Relaxed structures: IrNiCu4

In IrNiCu4, every Ir atom was replaced by Al, Ru or Pd. Each began in the structure of IrNiCu4, and the atoms and the lattice relaxed within its symmetry.

IrNiCu4 (P4/mmm), relaxed in LDA (VASP):
{"group": "P4/mmm", "cell": {"a": 2.585, "c": 10.256}, "sites": [["Cu", "2g", 0, 0, 0.3181], ["Cu", "2h", 0.5, 0.5, 0.1551], ["Ir", "1d", 0.5, 0.5, 0.5], ["Ni", "1a", 0, 0, 0]]}

IrNiCu4 (P4/mmm), relaxed in r2SCAN+rVV10 (our DFT code):
{"group": "P4/mmm", "cell": {"a": 2.594, "c": 10.438}, "sites": [["Cu", "2g", 0, 0, 0.3193], ["Cu", "2h", 0.5, 0.5, 0.1557], ["Ir", "1d", 0.5, 0.5, 0.5], ["Ni", "1a", 0, 0, 0]]}

IrNiCu4 (P4/mmm), relaxed in SCAN+rVV10 (VASP):
{"group": "P4/mmm", "cell": {"a": 2.561, "c": 10.531}, "sites": [["Cu", "2g", 0, 0, 0.3219], ["Cu", "2h", 0.5, 0.5, 0.1564], ["Ir", "1d", 0.5, 0.5, 0.5], ["Ni", "1a", 0, 0, 0]]}

IrNiCu4 (P4/mmm), relaxed in HSEsol+SOC (our DFT code):
{"group": "P4/mmm", "cell": {"a": 2.588, "c": 10.499}, "sites": [["Cu", "2g", 0, 0, 0.3199], ["Cu", "2h", 0.5, 0.5, 0.1548], ["Ir", "1d", 0.5, 0.5, 0.5], ["Ni", "1a", 0, 0, 0]]}

IrNiCu4 (P4/mmm), relaxed in HSE06 (our DFT code):
{"group": "P4/mmm", "cell": {"a": 2.597, "c": 10.763}, "sites": [["Cu", "2g", 0, 0, 0.3216], ["Cu", "2h", 0.5, 0.5, 0.1551], ["Ir", "1d", 0.5, 0.5, 0.5], ["Ni", "1a", 0, 0, 0]]}

AlNiCu4 (P4/mmm), unstable to distortion according to a learned potential, relaxed in PBEsol (our DFT code) (doubtful: it relaxed to a cell whose proportions differ from the given one's by over 8%):
{"group": "P4/mmm", "cell": {"a": 2.961, "c": 7.945}, "sites": [["Al", "1d", 0.5, 0.5, 0.5], ["Cu", "2g", 0, 0, 0.3254], ["Cu", "2h", 0.5, 0.5, 0.1609], ["Ni", "1a", 0, 0, 0]]}

AlNiCu4 (P4/mmm), unstable to distortion according to a learned potential, relaxed in LDA (VASP) (doubtful: it relaxed to a cell whose proportions differ from the given one's by over 8%):
{"group": "P4/mmm", "cell": {"a": 2.934, "c": 7.859}, "sites": [["Al", "1d", 0.5, 0.5, 0.5], ["Cu", "2g", 0, 0, 0.3248], ["Cu", "2h", 0.5, 0.5, 0.1606], ["Ni", "1a", 0, 0, 0]]}

AlNiCu4 (P4/mmm), unstable to distortion according to a learned potential, relaxed in r2SCAN+rVV10 (our DFT code):
{"group": "P4/mmm", "cell": {"a": 2.88, "c": 8.373}, "sites": [["Al", "1d", 0.5, 0.5, 0.5], ["Cu", "2g", 0, 0, 0.3239], ["Cu", "2h", 0.5, 0.5, 0.1595], ["Ni", "1a", 0, 0, 0]]}

AlNiCu4 (P4/mmm), unstable to distortion according to a learned potential, relaxed in HSEsol+SOC (our DFT code):
{"group": "P4/mmm", "cell": {"a": 2.882, "c": 8.409}, "sites": [["Al", "1d", 0.5, 0.5, 0.5], ["Cu", "2g", 0, 0, 0.3237], ["Cu", "2h", 0.5, 0.5, 0.1584], ["Ni", "1a", 0, 0, 0]]}

AlNiCu4 (P4/mmm), unstable to distortion according to a learned potential, relaxed in HSE06 (our DFT code):
{"group": "P4/mmm", "cell": {"a": 2.913, "c": 8.53}, "sites": [["Al", "1d", 0.5, 0.5, 0.5], ["Cu", "2g", 0, 0, 0.3249], ["Cu", "2h", 0.5, 0.5, 0.1585], ["Ni", "1a", 0, 0, 0]]}

RuNiCu4 (P4/mmm), relaxed in r2SCAN (our DFT code):
{"group": "P4/mmm", "cell": {"a": 2.522, "c": 11.011}, "sites": [["Cu", "2g", 0, 0, 0.3207], ["Cu", "2h", 0.5, 0.5, 0.1563], ["Ni", "1a", 0, 0, 0], ["Ru", "1d", 0.5, 0.5, 0.5]]}

RuNiCu4 (P4/mmm), relaxed in PBEsol (our DFT code):
{"group": "P4/mmm", "cell": {"a": 2.517, "c": 10.934}, "sites": [["Cu", "2g", 0, 0, 0.3214], ["Cu", "2h", 0.5, 0.5, 0.1567], ["Ni", "1a", 0, 0, 0], ["Ru", "1d", 0.5, 0.5, 0.5]]}

RuNiCu4 (P4/mmm), relaxed in LDA (VASP):
{"group": "P4/mmm", "cell": {"a": 2.497, "c": 10.808}, "sites": [["Cu", "2g", 0, 0, 0.3204], ["Cu", "2h", 0.5, 0.5, 0.1562], ["Ni", "1a", 0, 0, 0], ["Ru", "1d", 0.5, 0.5, 0.5]]}

RuNiCu4 (P4/mmm), relaxed in r2SCAN+rVV10 (our DFT code):
{"group": "P4/mmm", "cell": {"a": 2.514, "c": 10.953}, "sites": [["Cu", "2g", 0, 0, 0.3205], ["Cu", "2h", 0.5, 0.5, 0.1563], ["Ni", "1a", 0, 0, 0], ["Ru", "1d", 0.5, 0.5, 0.5]]}

RuNiCu4 (P4/mmm), relaxed in HSEsol+SOC (our DFT code):
{"group": "P4/mmm", "cell": {"a": 2.493, "c": 11.109}, "sites": [["Cu", "2g", 0, 0, 0.321], ["Cu", "2h", 0.5, 0.5, 0.1553], ["Ni", "1a", 0, 0, 0], ["Ru", "1d", 0.5, 0.5, 0.5]]}

PdNiCu4 (P4/mmm), relaxed in LDA (VASP):
{"group": "P4/mmm", "cell": {"a": 2.63, "c": 9.868}, "sites": [["Cu", "2g", 0, 0, 0.3175], ["Cu", "2h", 0.5, 0.5, 0.1559], ["Ni", "1a", 0, 0, 0], ["Pd", "1d", 0.5, 0.5, 0.5]]}

PdNiCu4 (P4/mmm), relaxed in r2SCAN+rVV10 (our DFT code):
{"group": "P4/mmm", "cell": {"a": 2.664, "c": 9.91}, "sites": [["Cu", "2g", 0, 0, 0.3169], ["Cu", "2h", 0.5, 0.5, 0.1556], ["Ni", "1a", 0, 0, 0], ["Pd", "1d", 0.5, 0.5, 0.5]]}

PdNiCu4 (P4/mmm), relaxed in HSEsol+SOC (our DFT code):
{"group": "P4/mmm", "cell": {"a": 2.691, "c": 9.729}, "sites": [["Cu", "2g", 0, 0, 0.3175], ["Cu", "2h", 0.5, 0.5, 0.1549], ["Ni", "1a", 0, 0, 0], ["Pd", "1d", 0.5, 0.5, 0.5]]}

PdNiCu4 (P4/mmm), relaxed in HSE06 (our DFT code):
{"group": "P4/mmm", "cell": {"a": 2.734, "c": 9.802}, "sites": [["Cu", "2g", 0, 0, 0.3178], ["Cu", "2h", 0.5, 0.5, 0.1547], ["Ni", "1a", 0, 0, 0], ["Pd", "1d", 0.5, 0.5, 0.5]]}
